Crystal record: Cu2CdZnO4 (Cm)

Cu2CdZnO4 was built from Mg2CdZnO4 (Cm; itself made from ZnO by substitution) by replacing Mg by Cu.

Method
PBE: plane-wave DFT, gave the structure
MACE-MPA-0: machine-learned potential, relaxed for itself

Computing times, on virtual CPUs of a shared Intel Xeon (Granite Rapids) server
Method | k-points | One run
PBE | 12×12×8 | 2.3 min on 8 CPUs
MACE-MPA-0 | n/a | under 1 s on 1 CPU
One run is the wall time to compute the 8-atom cell from scratch, at fixed geometry with those k-points, plus any analysis of its bands, orbitals and charges, which differs between methods.

The density of states is a broadened average over interpolated bands, and can be 20% or more from the value at the Fermi level itself. PBE often misses the gap of magnetic compounds like this one. Bulk Cu2CdZnO4 was computed with parallel spins. At its relaxed geometry under PBE, the lower of two antiparallel starts ends within 15 meV per magnetic atom, so the true order is left open.

Structure
The crystal is monoclinic, Cm (No. 8), with a = 12.180 Å, b = 3.335 Å, c = 5.713 Å, β = 115.9°. Its sites are O 2a (0.0586, 0, 0.754), 2a (0.8002, 0, 0.120), 2a (0.5804, 0, 0.214), 2a (0.3124, 0, 0.641); Cu 2a (0.7555, 0, 0.432), 2a (0.4928, 0, 0.834); Zn 2a (0.2411, 0, 0.915); Cd 2a (0.9983, 0, 0.331).

Properties
Property | Method and value
Formation energy (eV/atom) | PBE gives −0.730
Spin moment per atom (μB) | PBE gives 0.21
Volume per atom (Å³) | PBE gives 13.05, MACE-MPA-0 gives 13.09
Bulk modulus (GPa) | MACE-MPA-0 gives 107
Density of states at E_F (states/eV per atom) | PBE gives 0.74

It has no band gap in PBE, and the states at the Fermi level are mainly Cu d and O p.

Stability
At 0 K, MACE-MPA-0 finds no imaginary vibration in a supercell of 64 atoms.